Relaxed structures: MgCd5Te6

In MgCd5Te6, one Cd atom in 15 (site 4 of 5) was replaced by Cu or Zn. All runs used one cell of 36 atoms, in which the atoms and the lattice relaxed.

Cu substituting for Cd (site 4 of 5) in MgCd5Te6 (P3m1), 1 in 15, spin-polarized, relaxed in r2SCAN:
{"group": "P31m", "cell": {"a": 7.947, "c": 22.622}, "sites": [["Cd", "1a", 0, 0, 0.5014], ["Cd", "1a", 0, 0, 0.8309], ["Cd", "2b", "1/3", "2/3", 0.1688], ["Cd", "2b", "1/3", "2/3", 0.4978], ["Cd", "2b", "1/3", "2/3", 0.8333], ["Cd", "3c", 0, 0.6704, 0.3293], ["Cd", "3c", 0, 0.6743, 0.002], ["Cu", "1a", 0, 0, 0.1664], ["Mg", "3c", 0, 0.6652, 0.6672], ["Te", "1a", 0, 0, 0.0514], ["Te", "1a", 0, 0, 0.3765], ["Te", "1a", 0, 0, 0.7055], ["Te", "2b", "1/3", "2/3", 0.0427], ["Te", "2b", "1/3", "2/3", 0.3725], ["Te", "2b", "1/3", "2/3", 0.7075], ["Te", "3c", 0, 0.6646, 0.5432], ["Te", "3c", 0, 0.6686, 0.8761], ["Te", "3c", 0, 0.691, 0.2046]]}

Cu substituting for Cd (site 4 of 5) in MgCd5Te6 (P3m1), 1 in 15, spin-polarized, relaxed in PBEsol:
{"group": "P31m", "cell": {"a": 7.869, "c": 22.401}, "sites": [["Cd", "1a", 0, 0, 0.5008], ["Cd", "1a", 0, 0, 0.8313], ["Cd", "2b", "1/3", "2/3", 0.1693], ["Cd", "2b", "1/3", "2/3", 0.497], ["Cd", "2b", "1/3", "2/3", 0.8342], ["Cd", "3c", 0, 0.6703, 0.3288], ["Cd", "3c", 0, 0.6744, 0.0024], ["Cu", "1a", 0, 0, 0.1665], ["Mg", "3c", 0, 0.6649, 0.6671], ["Te", "1a", 0, 0, 0.052], ["Te", "1a", 0, 0, 0.3759], ["Te", "1a", 0, 0, 0.7062], ["Te", "2b", "1/3", "2/3", 0.043], ["Te", "2b", "1/3", "2/3", 0.3719], ["Te", "2b", "1/3", "2/3", 0.7086], ["Te", "3c", 0, 0.6644, 0.5423], ["Te", "3c", 0, 0.6687, 0.8766], ["Te", "3c", 0, 0.6918, 0.2042]]}

Zn substituting for Cd (site 4 of 5) in MgCd5Te6 (P3m1), 1 in 15, relaxed in r2SCAN:
{"group": "P31m", "cell": {"a": 7.975, "c": 22.636}, "sites": [["Cd", "1a", 0, 0, 0.5022], ["Cd", "1a", 0, 0, 0.8306], ["Cd", "2b", "1/3", "2/3", 0.1672], ["Cd", "2b", "1/3", "2/3", 0.4987], ["Cd", "2b", "1/3", "2/3", 0.833], ["Cd", "3c", 0, 0.6703, 0.3313], ["Cd", "3c", 0, 0.6707, 0.001], ["Mg", "3c", 0, 0.6652, 0.6674], ["Te", "1a", 0, 0, 0.0484], ["Te", "1a", 0, 0, 0.3769], ["Te", "1a", 0, 0, 0.7054], ["Te", "2b", "1/3", "2/3", 0.0417], ["Te", "2b", "1/3", "2/3", 0.3732], ["Te", "2b", "1/3", "2/3", 0.7073], ["Te", "3c", 0, 0.6647, 0.5434], ["Te", "3c", 0, 0.6685, 0.8755], ["Te", "3c", 0, 0.6831, 0.2057], ["Zn", "1a", 0, 0, 0.1666]]}

Zn substituting for Cd (site 4 of 5) in MgCd5Te6 (P3m1), 1 in 15, relaxed in PBEsol:
{"group": "P31m", "cell": {"a": 7.9, "c": 22.421}, "sites": [["Cd", "1a", 0, 0, 0.5017], ["Cd", "1a", 0, 0, 0.8311], ["Cd", "2b", "1/3", "2/3", 0.1672], ["Cd", "2b", "1/3", "2/3", 0.4981], ["Cd", "2b", "1/3", "2/3", 0.8337], ["Cd", "3c", 0, 0.6702, 0.3311], ["Cd", "3c", 0, 0.6707, 0.0013], ["Mg", "3c", 0, 0.665, 0.6672], ["Te", "1a", 0, 0, 0.0483], ["Te", "1a", 0, 0, 0.3765], ["Te", "1a", 0, 0, 0.706], ["Te", "2b", "1/3", "2/3", 0.0418], ["Te", "2b", "1/3", "2/3", 0.3727], ["Te", "2b", "1/3", "2/3", 0.7082], ["Te", "3c", 0, 0.6646, 0.5425], ["Te", "3c", 0, 0.6686, 0.8758], ["Te", "3c", 0, 0.6826, 0.2057], ["Zn", "1a", 0, 0, 0.1667]]}
